Relaxed structures: Li2Se

Biaxial strain was applied to Li2Se in the (001) plane. Positive strain is tensile. The atoms and the rest of the lattice relaxed, so that the only stress is the imposed one.

Li2Se (Fm-3m), +0.5% biaxial strain in the (001) plane, relaxed in PBEsol (Quantum ESPRESSO):
{"group": "I4/mmm", "cell": {"a": 4.226, "c": 5.931}, "sites": [["Li", "4d", 0, 0.5, 0.25], ["Se", "2a", 0, 0, 0]]}

Li2Se (Fm-3m), +0.5% biaxial strain in the (001) plane, relaxed in LDA (GPAW):
{"group": "I4/mmm", "cell": {"a": 4.177, "c": 5.86}, "sites": [["Li", "4d", 0, 0.5, 0.25], ["Se", "2a", 0, 0, 0]]}

Li2Se (Fm-3m), +1% biaxial strain in the (001) plane, relaxed in PBEsol (Quantum ESPRESSO):
{"group": "I4/mmm", "cell": {"a": 4.247, "c": 5.915}, "sites": [["Li", "4d", 0, 0.5, 0.25], ["Se", "2a", 0, 0, 0]]}

Li2Se (Fm-3m), +1% biaxial strain in the (001) plane, relaxed in LDA (GPAW):
{"group": "I4/mmm", "cell": {"a": 4.197, "c": 5.843}, "sites": [["Li", "4d", 0, 0.5, 0.25], ["Se", "2a", 0, 0, 0]]}

Li2Se (Fm-3m), +1.5% biaxial strain in the (001) plane, relaxed in PBEsol (Quantum ESPRESSO):
{"group": "I4/mmm", "cell": {"a": 4.268, "c": 5.9}, "sites": [["Li", "4d", 0, 0.5, 0.25], ["Se", "2a", 0, 0, 0]]}

Li2Se (Fm-3m), +1.5% biaxial strain in the (001) plane, relaxed in LDA (GPAW):
{"group": "I4/mmm", "cell": {"a": 4.218, "c": 5.827}, "sites": [["Li", "4d", 0, 0.5, 0.25], ["Se", "2a", 0, 0, 0]]}

Li2Se (Fm-3m), +1.5% biaxial strain in the (001) plane, other dimensions held, relaxed in PBEsol (Quantum ESPRESSO):
{"group": "I4/mmm", "cell": {"a": 4.268, "c": 5.947}, "sites": [["Li", "4d", 0, 0.5, 0.25], ["Se", "2a", 0, 0, 0]]}

Li2Se (Fm-3m), +1.5% biaxial strain in the (001) plane, other dimensions held, relaxed in LDA (GPAW):
{"group": "I4/mmm", "cell": {"a": 4.218, "c": 5.877}, "sites": [["Li", "4d", 0, 0.5, 0.25], ["Se", "2a", 0, 0, 0]]}
